Relaxed structures: YInCl6

In YInCl6, every Y atom was replaced by Al, La, Gd or Lu. Each began in the structure of YInCl6, and the atoms and the lattice relaxed within its symmetry.

YInCl6 (C2/c), relaxed in rev-vdW-DF2 (VASP):
{"group": "C2/c", "cell": {"a": 12.062, "b": 11.486, "c": 6.599, "beta": 100.39}, "sites": [["Cl", "8f", 0.1195, 0.424, 0.1126], ["Cl", "8f", 0.1248, 0.0713, 0.1187], ["Cl", "8f", 0.1259, 0.262, 0.6463], ["In", "4e", 0, 0.4221, 0.75], ["Y", "4e", 0, 0.0909, 0.75]]}

YInCl6 (C2/c), relaxed in vdW-DF-cx (SIESTA):
{"group": "C2/c", "cell": {"a": 11.884, "b": 11.355, "c": 6.518, "beta": 100.39}, "sites": [["Cl", "8f", 0.122, 0.4211, 0.1161], ["Cl", "8f", 0.1261, 0.0733, 0.1218], ["Cl", "8f", 0.1285, 0.2612, 0.6414], ["In", "4e", 0, 0.4218, 0.75], ["Y", "4e", 0, 0.0917, 0.75]]}

LuInCl6 (C2/c), relaxed in vdW-DF-cx (SIESTA):
{"group": "C2/c", "cell": {"a": 11.905, "b": 11.208, "c": 6.469, "beta": 100.41}, "sites": [["Cl", "8f", 0.1224, 0.4211, 0.1176], ["Cl", "8f", 0.1247, 0.0735, 0.1183], ["Cl", "8f", 0.1272, 0.2554, 0.6427], ["In", "4e", 0, 0.4195, 0.75], ["Lu", "4e", 0, 0.0877, 0.75]]}

LaInCl6 (C2/c), held on the lattice of YInCl6, relaxed in rev-vdW-DF2 (VASP):
{"group": "C2/c", "cell": {"a": 12.063, "b": 11.486, "c": 6.599, "beta": 100.39}, "sites": [["Cl", "8f", 0.1192, 0.4172, 0.1123], ["Cl", "8f", 0.1298, 0.076, 0.1357], ["Cl", "8f", 0.1313, 0.2803, 0.6334], ["In", "4e", 0, 0.4305, 0.75], ["La", "4e", 0, 0.1036, 0.75]]}
